Relaxed structures: GeSi5N8

In GeSi5N8, every Ge atom was replaced by Zr or Hf. Each began in the structure of GeSi5N8, and the atoms and the lattice relaxed within its symmetry.

ZrSi5N8 (Pm), held on the lattice of GeSi5N8, relaxed in PBE (VASP):
{"group": "Pm", "cell": {"a": 7.718, "b": 2.955, "c": 7.742, "beta": 119.79}, "sites": [["N", "1a", 0.3255, 0, 0.2949], ["N", "1a", 0.3307, 0, 0.6691], ["N", "1a", 0.6835, 0, 0.9876], ["N", "1a", 0.973, 0, 0.6831], ["N", "1b", 0.0619, 0.5, 0.3516], ["N", "1b", 0.3107, 0.5, 0.976], ["N", "1b", 0.6576, 0.5, 0.686], ["N", "1b", 0.6577, 0.5, 0.3556], ["Si", "1a", 0.1878, 0, 0.415], ["Si", "1a", 0.2361, 0, 0.8304], ["Si", "1a", 0.579, 0, 0.7411], ["Si", "1b", 0.4032, 0.5, 0.2361], ["Si", "1b", 0.8278, 0.5, 0.6042], ["Zr", "1b", 0.7655, 0.5, 0.1694]]}
